Relaxed structures from a DFT study of interstitial K in GaN (P63mc)

They can include metastable forms and reference structures, such as a clean host or a free molecule. Learned potentials proposed many of the starting structures, and made any amorphous part.

A periodic cell (Ga36KN36, charge +1), relaxed in r2SCAN:
73
Lattice="9.5516 0 0 4.7758 8.2719 0 0 0 10.3689" pbc="T T T"
Ga 7.956 4.588 0.011
Ga 11.145 4.612 -0.001
Ga 9.572 7.338 0
Ga 1.619 0.927 1.402
N 9.472 1.872 1.721
N 6.365 7.255 1.722
N 3.202 1.842 1.815
N 6.299 1.842 1.921
N 4.751 4.524 1.92
N 11.134 4.583 1.944
N 9.543 7.341 1.946
N 7.944 4.578 1.954
N 12.739 7.348 1.956
Ga 7.869 0.957 2.493
Ga 9.545 3.64 2.548
Ga 4.769 6.326 2.493
Ga 7.933 6.435 2.548
Ga 4.719 0.905 2.571
Ga 3.148 3.625 2.569
Ga 6.354 3.662 2.58
Ga 11.133 6.421 2.581
K 0.67 0.38 3.513
N 4.75 0.924 4.519
N 7.98 0.953 4.516
N 3.179 3.645 4.518
N 9.56 3.648 4.523
N 6.366 3.67 4.514
N 4.82 6.425 4.516
N 7.944 6.447 4.522
N 11.146 6.43 4.518
Ga 6.356 1.835 5.144
Ga 4.771 4.579 5.143
Ga 7.959 4.59 5.129
Ga 11.151 4.59 5.147
Ga 12.734 7.347 5.144
Ga 9.554 7.355 5.147
Ga 3.223 1.856 5.294
Ga 9.474 1.945 5.443
Ga 6.426 7.223 5.443
N 1.594 0.914 5.478
N 6.372 1.838 7.087
N 4.783 4.59 7.086
N 7.959 4.589 7.075
N 11.149 4.6 7.096
N 9.563 7.347 7.096
N 12.735 7.347 7.089
N 3.293 1.896 7.271
N 9.463 1.895 7.362
N 6.378 7.237 7.362
Ga 1.618 0.927 7.54
Ga 6.372 3.673 7.731
Ga 11.148 6.431 7.749
Ga 4.829 0.898 7.758
Ga 7.893 0.885 7.771
Ga 3.197 3.725 7.757
Ga 9.547 3.759 7.778
Ga 4.718 6.383 7.771
Ga 8.033 6.379 7.78
N 4.827 0.877 9.695
N 7.898 0.879 9.7
N 3.178 3.735 9.694
N 6.373 3.674 9.696
N 9.552 3.756 9.698
N 4.714 6.392 9.699
N 8.034 6.388 9.7
N 11.15 6.432 9.709
N 1.604 0.92 9.76
Ga 3.308 1.905 10.146
Ga 9.438 1.91 10.106
Ga 6.376 7.209 10.108
Ga 6.357 1.841 10.347
Ga 4.778 4.577 10.345
Ga 12.724 7.341 10.367

A periodic cell (Ga70KN70, charge +1), relaxed in r2SCAN:
141
Lattice="9.5516 5.5146 -5.1844 3.1839 11.0292 5.1844 11.1435 -2.7573 5.1844" pbc="T T T"
Ga 11.2 6.466 -3.754
N 11.144 4.524 -3.437
N 9.49 7.388 -3.438
N 7.98 4.607 -3.247
Ga 9.542 3.578 -2.677
Ga 7.869 6.474 -2.677
Ga 6.378 3.682 -2.603
K 10.224 5.903 -1.651
N 9.592 3.681 -0.655
N 15.881 3.679 -0.655
N 7.985 6.465 -0.655
N 11.129 11.912 -0.655
N 1.609 0.928 -0.589
N 6.382 3.683 -0.647
N 12.708 3.703 -0.643
N 14.307 6.444 -0.632
N 9.561 9.153 -0.642
N 12.736 9.166 -0.632
Ga 3.36 1.939 -0.163
Ga 6.405 1.845 -0.001
Ga 9.549 1.842 -0.011
Ga 12.747 1.847 -0.024
Ga 4.801 4.623 -0.001
Ga 7.968 4.6 0.01
Ga 14.306 4.609 0.01
Ga 17.459 4.604 -0.038
Ga 6.37 7.348 -0.011
Ga 15.911 7.354 0.009
Ga 7.973 10.115 -0.024
Ga 11.145 10.085 0.009
Ga 14.325 10.101 0.008
Ga 12.717 12.817 -0.038
Ga 12.776 7.375 0.149
Ga 11.195 4.478 0.287
N 11.147 6.435 0.322
Ga 9.476 7.456 0.286
N 3.236 1.867 1.839
N 6.354 1.837 1.95
N 9.521 1.833 1.937
N 12.754 1.842 1.924
N 15.943 1.85 1.929
N 4.768 4.584 1.95
N 17.461 4.622 1.918
N 6.348 7.329 1.937
N 7.973 10.123 1.925
N 12.734 12.811 1.918
N 9.573 12.882 1.929
N 4.75 -0.904 1.954
N 1.593 4.565 1.954
N 7.957 4.594 1.961
N 14.311 4.604 1.965
N 19.118 7.34 1.969
N 15.942 7.358 1.959
N 11.143 10.091 1.965
N 14.343 10.127 1.959
N 17.503 10.105 1.985
N 15.916 12.886 1.969
N 12.86 7.424 2.101
N 11.14 4.463 2.173
N 9.437 7.415 2.172
Ga 11.164 6.445 2.444
Ga 14.344 0.943 2.536
Ga 11.142 0.962 2.538
Ga 6.404 9.168 2.538
Ga 7.989 11.95 2.536
Ga 4.763 0.921 2.604
Ga 7.945 0.918 2.593
Ga 3.179 3.664 2.604
Ga 6.36 3.672 2.597
Ga 15.896 3.68 2.583
Ga 4.768 6.421 2.593
Ga 20.703 6.403 2.577
Ga 17.514 6.451 2.599
Ga 15.914 9.188 2.609
Ga 19.108 9.192 2.585
Ga 11.135 11.926 2.583
Ga 14.344 11.942 2.598
Ga 17.515 11.952 2.585
Ga 15.897 14.728 2.577
Ga 9.504 3.637 2.671
Ga 12.774 3.639 2.676
Ga 7.903 6.412 2.67
Ga 14.374 6.437 2.65
Ga 9.54 9.242 2.676
Ga 12.762 9.23 2.65
N 9.484 -1.86 4.481
N 7.953 0.926 4.544
N 11.136 0.991 4.481
N 14.349 0.982 4.488
N 6.358 3.67 4.549
N 15.931 3.682 4.531
N 4.779 6.423 4.543
N 11.145 6.433 4.499
N 3.133 9.142 4.481
N 6.427 9.147 4.481
N 19.108 9.192 4.539
N 8.026 11.933 4.488
N 20.692 11.945 4.523
N 11.155 11.953 4.53
N 17.516 11.95 4.54
N 9.519 3.671 4.602
N 12.759 3.665 4.603
N 7.94 6.407 4.601
N 14.356 6.421 4.593
N 17.519 6.434 4.551
N 9.554 9.215 4.603
N 12.739 9.221 4.593
N 15.919 9.19 4.565
N 14.332 11.953 4.551
Ga 10.993 -0.829 4.985
Ga 4.78 9.934 4.986
Ga 12.722 7.345 5.136
Ga 9.536 1.848 5.205
Ga 12.74 1.835 5.194
Ga 7.937 4.583 5.228
Ga 11.139 4.614 5.155
Ga 14.343 4.586 5.205
Ga 6.369 7.333 5.205
Ga 9.566 7.339 5.155
Ga 15.932 7.354 5.203
Ga 7.96 10.114 5.194
Ga 11.144 10.128 5.205
Ga 14.335 10.119 5.203
Ga 17.517 10.113 5.169
Ga 20.702 10.111 5.161
Ga 19.108 12.872 5.161
Ga 22.275 12.86 5.153
N 11.14 4.589 7.123
N 14.321 4.568 7.144
N 12.721 7.344 7.098
N 9.545 7.353 7.123
N 11.117 10.118 7.144
N 17.521 10.115 7.141
N 15.926 7.351 7.168
N 14.329 10.117 7.169
Ga 11.134 6.428 7.748
Ga 14.296 6.414 7.715
Ga 12.703 9.174 7.715
Ga 15.93 9.197 7.748
Ga 12.718 3.657 7.759
Ga 9.526 9.185 7.759

A periodic cell (Ga36KN36, charge +1), relaxed in r2SCAN:
73
Lattice="9.5516 0 0 4.7758 8.2719 0 0 0 10.3689" pbc="T T T"
Ga 9.543 1.846 0.024
Ga 7.962 4.602 0.009
Ga 11.127 4.602 0.01
Ga 9.544 7.344 0.009
Ga 6.366 7.35 0.023
Ga 12.72 7.351 0.025
K 4.765 2.755 0.942
N 3.077 1.782 2.012
N 6.455 1.781 2.017
N 9.541 1.832 1.965
N 7.968 4.604 1.96
N 11.111 4.605 1.961
N 4.764 4.707 2.017
N 9.539 7.326 1.96
N 6.352 7.353 1.964
N 12.726 7.352 1.966
Ga 9.539 3.67 2.605
Ga 7.943 6.433 2.604
Ga 11.136 6.434 2.607
Ga 4.766 0.822 2.69
Ga 1.537 0.893 2.65
Ga 7.993 0.892 2.65
Ga 3.09 3.722 2.691
Ga 6.439 3.72 2.692
Ga 4.765 6.483 2.651
N 7.953 6.434 4.549
N 1.575 0.915 4.587
N 4.768 0.911 4.602
N 7.963 0.914 4.587
N 3.169 3.683 4.603
N 6.368 3.683 4.605
N 9.544 3.679 4.551
N 4.768 6.448 4.587
N 11.136 6.434 4.552
Ga 3.167 1.835 5.206
Ga 6.37 1.834 5.205
Ga 9.545 1.851 5.199
Ga 4.768 4.609 5.207
Ga 7.97 4.608 5.211
Ga 11.117 4.607 5.212
Ga 6.37 7.349 5.198
Ga 9.543 7.332 5.21
Ga 12.719 7.35 5.199
N 9.539 1.85 7.134
N 6.369 7.341 7.133
N 9.54 7.335 7.15
N 12.71 7.342 7.134
N 3.164 1.832 7.157
N 6.361 1.832 7.156
N 4.763 4.599 7.157
N 7.959 4.599 7.151
N 11.119 4.599 7.151
Ga 1.557 0.902 7.726
Ga 7.969 0.903 7.726
Ga 4.764 6.456 7.727
Ga 4.763 0.901 7.757
Ga 3.159 3.681 7.76
Ga 6.366 3.681 7.76
Ga 9.539 3.674 7.794
Ga 7.949 6.43 7.794
Ga 11.131 6.43 7.794
N 1.491 0.866 9.674
N 4.767 0.892 9.705
N 8.046 0.864 9.673
N 3.151 3.691 9.708
N 6.382 3.691 9.71
N 9.545 3.671 9.747
N 7.947 6.438 9.746
N 11.141 6.438 9.747
N 4.765 6.547 9.674
Ga 2.998 1.737 10.24
Ga 6.537 1.736 10.238
Ga 4.767 4.806 10.245

A periodic cell (Ga36KN36, charge +1), relaxed in HSE06:
73
Lattice="9.5516 0 0 4.7758 8.2719 0 0 0 10.3689" pbc="T T T"
Ga 7.956 4.588 0.015
Ga 1.624 0.931 1.404
N 9.475 1.867 1.729
N 6.358 7.262 1.729
N 3.206 1.845 1.812
N 6.3 1.841 1.922
N 4.75 4.524 1.923
N 11.131 4.584 1.943
N 9.541 7.338 1.943
N 7.946 4.581 1.958
N 12.737 7.347 1.954
Ga 7.865 0.953 2.492
Ga 9.545 3.639 2.547
Ga 4.763 6.325 2.494
Ga 7.929 6.438 2.546
Ga 4.719 0.901 2.566
Ga 3.145 3.627 2.567
Ga 6.355 3.662 2.579
Ga 11.132 6.421 2.58
K 0.664 0.378 3.517
N 4.752 0.921 4.516
N 7.983 0.95 4.516
N 3.179 3.647 4.518
N 9.56 3.646 4.523
N 6.365 3.669 4.517
N 4.819 6.429 4.518
N 7.942 6.447 4.523
N 11.148 6.431 4.52
Ga 6.359 1.831 5.143
Ga 4.77 4.583 5.144
Ga 7.96 4.59 5.129
Ga 11.15 4.59 5.149
Ga 12.735 7.347 5.15
Ga 9.554 7.353 5.149
Ga 3.225 1.857 5.289
Ga 9.476 1.943 5.44
Ga 6.425 7.226 5.441
N 1.597 0.916 5.466
N 6.373 1.839 7.087
N 4.785 4.59 7.089
N 7.958 4.588 7.077
N 11.146 4.598 7.098
N 9.562 7.343 7.098
N 12.736 7.346 7.095
N 3.293 1.894 7.266
N 9.463 1.895 7.354
N 6.379 7.237 7.355
Ga 1.617 0.927 7.523
Ga 6.372 3.672 7.732
Ga 11.148 6.43 7.746
Ga 4.83 0.897 7.751
Ga 7.895 0.887 7.771
Ga 3.197 3.724 7.752
Ga 9.545 3.756 7.782
Ga 4.721 6.385 7.772
Ga 8.031 6.378 7.782
N 4.83 0.88 9.689
N 7.897 0.881 9.701
N 3.182 3.736 9.69
N 6.374 3.676 9.696
N 9.552 3.755 9.702
N 4.716 6.391 9.701
N 8.031 6.388 9.702
N 11.15 6.432 9.706
N 1.604 0.922 9.774
Ga 3.312 1.907 10.144
Ga 9.436 1.911 10.118
Ga 6.376 7.209 10.119
Ga 6.357 1.845 10.347
Ga 4.78 4.576 10.347
Ga 11.146 4.613 10.366
Ga 9.572 7.339 10.366
Ga 12.722 7.34 10.365

A periodic cell (Ga36KN36, net moment 1 μB), relaxed in HSE06:
73
Lattice="9.5516 0 0 4.7758 8.2719 0 0 0 10.3689" pbc="T T T"
Ga 7.954 4.589 0.013
Ga 1.628 0.934 1.401
N 9.476 1.869 1.723
N 6.36 7.263 1.726
N 3.21 1.849 1.81
N 6.299 1.843 1.919
N 4.751 4.524 1.919
N 11.135 4.585 1.94
N 9.542 7.342 1.942
N 7.945 4.58 1.954
N 12.739 7.347 1.952
Ga 7.867 0.956 2.491
Ga 9.547 3.64 2.548
Ga 4.767 6.324 2.493
Ga 7.93 6.439 2.549
Ga 4.719 0.905 2.569
Ga 3.149 3.627 2.57
Ga 6.354 3.662 2.579
Ga 11.132 6.421 2.582
K 0.67 0.38 3.515
N 4.751 0.92 4.521
N 7.982 0.95 4.515
N 3.177 3.646 4.522
N 9.558 3.645 4.524
N 6.364 3.668 4.515
N 4.818 6.427 4.517
N 7.941 6.445 4.524
N 11.145 6.428 4.519
Ga 6.358 1.832 5.143
Ga 4.771 4.579 5.143
Ga 7.959 4.588 5.13
Ga 11.147 4.589 5.149
Ga 12.732 7.345 5.148
Ga 9.553 7.35 5.149
Ga 3.221 1.853 5.29
Ga 9.47 1.943 5.447
Ga 6.423 7.22 5.446
N 1.591 0.91 5.477
N 6.374 1.838 7.087
N 4.785 4.591 7.088
N 7.961 4.591 7.08
N 11.148 4.6 7.098
N 9.563 7.345 7.098
N 12.737 7.348 7.094
N 3.294 1.895 7.266
N 9.466 1.895 7.365
N 6.38 7.239 7.363
Ga 1.619 0.927 7.539
Ga 6.374 3.673 7.728
Ga 11.15 6.431 7.749
Ga 4.831 0.896 7.751
Ga 7.895 0.886 7.772
Ga 3.197 3.726 7.751
Ga 9.546 3.758 7.782
Ga 4.721 6.384 7.772
Ga 8.033 6.379 7.783
N 4.827 0.878 9.687
N 7.896 0.881 9.701
N 3.18 3.734 9.686
N 6.373 3.674 9.694
N 9.55 3.755 9.702
N 4.715 6.391 9.699
N 8.03 6.388 9.703
N 11.148 6.432 9.709
N 1.605 0.922 9.763
Ga 3.309 1.906 10.144
Ga 9.439 1.908 10.108
Ga 6.375 7.212 10.112
Ga 6.354 1.843 10.346
Ga 4.778 4.575 10.345
Ga 11.147 4.611 10.364
Ga 9.571 7.34 10.365
Ga 12.723 7.34 10.364

A periodic cell (Ga36KN36, charge +1), relaxed in DD-RSH-CAM:
73
Lattice="9.5516 0 0 4.7758 8.2719 0 0 0 10.3689" pbc="T T T"
Ga 7.956 4.588 0.014
Ga 1.623 0.931 1.405
N 9.476 1.865 1.728
N 6.358 7.264 1.729
N 3.206 1.845 1.808
N 6.3 1.841 1.923
N 4.75 4.525 1.923
N 11.131 4.583 1.943
N 9.54 7.338 1.943
N 7.945 4.58 1.958
N 12.737 7.346 1.953
Ga 7.867 0.952 2.491
Ga 9.545 3.639 2.545
Ga 4.763 6.326 2.493
Ga 7.929 6.438 2.545
Ga 4.719 0.902 2.564
Ga 3.146 3.627 2.566
Ga 6.355 3.662 2.578
Ga 11.132 6.421 2.58
K 0.664 0.378 3.515
N 4.752 0.922 4.516
N 7.986 0.95 4.516
N 3.18 3.646 4.518
N 9.559 3.644 4.524
N 6.365 3.669 4.517
N 4.82 6.432 4.518
N 7.94 6.448 4.524
N 11.147 6.43 4.52
Ga 6.36 1.831 5.142
Ga 4.771 4.584 5.143
Ga 7.961 4.59 5.128
Ga 11.149 4.589 5.149
Ga 9.553 7.353 5.148
Ga 12.734 7.347 5.15
Ga 3.224 1.856 5.292
Ga 9.477 1.942 5.442
Ga 6.425 7.228 5.443
N 1.595 0.915 5.466
N 6.374 1.838 7.087
N 4.784 4.591 7.089
N 7.959 4.588 7.077
N 11.145 4.598 7.099
N 9.561 7.343 7.098
N 12.735 7.346 7.097
N 3.292 1.894 7.268
N 9.463 1.895 7.357
N 6.379 7.237 7.359
Ga 1.617 0.927 7.521
Ga 6.372 3.672 7.731
Ga 11.147 6.43 7.746
Ga 4.83 0.897 7.751
Ga 7.895 0.887 7.772
Ga 3.197 3.724 7.752
Ga 9.544 3.755 7.783
Ga 4.722 6.385 7.773
Ga 8.03 6.378 7.783
N 4.832 0.88 9.689
N 7.897 0.881 9.702
N 3.183 3.736 9.69
N 6.375 3.676 9.697
N 9.552 3.755 9.702
N 4.717 6.391 9.702
N 8.031 6.388 9.703
N 11.149 6.432 9.706
N 1.605 0.922 9.777
Ga 3.312 1.907 10.141
Ga 9.436 1.91 10.117
Ga 6.376 7.209 10.118
Ga 6.357 1.844 10.346
Ga 4.779 4.576 10.347
Ga 11.147 4.613 10.364
Ga 9.572 7.34 10.364
Ga 12.722 7.34 10.363

A periodic cell (Ga36KN36, net moment 1 μB), relaxed in DD-RSH-CAM:
73
Lattice="9.5516 0 0 4.7758 8.2719 0 0 0 10.3689" pbc="T T T"
Ga 7.955 4.589 0.012
Ga 1.627 0.934 1.403
N 9.478 1.867 1.723
N 6.36 7.266 1.725
N 3.209 1.849 1.806
N 6.3 1.843 1.92
N 4.751 4.525 1.919
N 11.135 4.584 1.94
N 9.542 7.343 1.942
N 7.945 4.58 1.955
N 12.738 7.347 1.952
Ga 7.868 0.955 2.49
Ga 9.547 3.64 2.547
Ga 4.767 6.326 2.491
Ga 7.93 6.439 2.547
Ga 4.719 0.906 2.568
Ga 3.15 3.627 2.568
Ga 6.354 3.662 2.579
Ga 11.132 6.421 2.581
K 0.671 0.38 3.514
N 4.75 0.921 4.521
N 7.985 0.949 4.515
N 3.177 3.645 4.522
N 9.557 3.643 4.525
N 6.364 3.668 4.515
N 4.819 6.429 4.518
N 7.94 6.446 4.525
N 11.144 6.428 4.52
Ga 6.359 1.832 5.142
Ga 4.771 4.58 5.142
Ga 7.959 4.588 5.13
Ga 11.147 4.588 5.148
Ga 12.731 7.345 5.148
Ga 9.552 7.351 5.148
Ga 3.219 1.853 5.293
Ga 9.472 1.942 5.449
Ga 6.422 7.221 5.448
N 1.59 0.91 5.478
N 6.375 1.837 7.087
N 4.785 4.592 7.088
N 7.961 4.591 7.08
N 11.147 4.599 7.099
N 9.562 7.345 7.098
N 12.736 7.348 7.095
N 3.293 1.894 7.269
N 9.466 1.895 7.368
N 6.38 7.239 7.366
Ga 1.618 0.927 7.538
Ga 6.373 3.673 7.727
Ga 11.149 6.431 7.748
Ga 4.831 0.897 7.751
Ga 7.896 0.886 7.773
Ga 3.198 3.725 7.75
Ga 9.546 3.757 7.783
Ga 4.721 6.385 7.773
Ga 8.032 6.38 7.784
N 4.828 0.879 9.687
N 7.895 0.882 9.702
N 3.181 3.735 9.686
N 6.373 3.674 9.694
N 9.55 3.754 9.703
N 4.715 6.39 9.7
N 8.029 6.388 9.704
N 11.148 6.431 9.709
N 1.606 0.922 9.767
Ga 3.31 1.906 10.14
Ga 9.439 1.907 10.107
Ga 6.374 7.212 10.11
Ga 6.354 1.842 10.345
Ga 4.778 4.575 10.345
Ga 11.147 4.61 10.362
Ga 9.57 7.34 10.364
Ga 12.723 7.34 10.362
